In2Ga3BSb6 (Pmm2)

This crystal was modelled from In2Ga3AlSb6 (Pmm2; itself made from InGaSb2 by substitution) by replacing Al by B.

The geometry is from PBEsol (VASP, 520 eV cutoff) under symmetry constraints. Values from the machine-learned potential PET-OMat-S follow a separate relaxation.

Computing times, on virtual CPUs of a shared server
Method | k-points | One run
PBEsol (VASP) | 7×2×5 | 2.5 min on 6 CPUs
PET-OMat-S | n/a | under 1 s on 1 CPU
One run is the wall time to compute the 12-atom cell from scratch, at fixed geometry with those k-points, plus any analysis of its bands, orbitals and charges, which differs between methods.

Method | Formation energy (eV/atom) | Volume per atom (Å³) | Bulk modulus (GPa)
PBEsol | 0.055 | 28.38 | n/a
PET-OMat-S | 0.031 | 29.74 | 45

It has no band gap in PBEsol.

At 0 K, PET-OMat-S finds no imaginary vibration in a supercell of 48 atoms. In PBEsol it is unstable against its elements.

The crystal is orthorhombic, Pmm2 (No. 25), with a = 4.287 Å, b = 13.065 Å, c = 6.080 Å. Its sites are B 1d (1/2, 1/2, 0.519); Ga 2g (0, 0.3538, 0.007), 1a (0, 0, 0.992); In 2h (1/2, 0.1803, 0.498); Sb 2g (0, 0.1746, 0.210), 2h (1/2, 0.3613, 0.748), 1c (1/2, 0, 0.745), 1b (0, 1/2, 0.317). In has 4 Sb at 2.77 to 2.81 Å; Ga has 4 Sb at 2.62 to 2.68 Å; B has 4 Sb at 2.29 to 2.47 Å.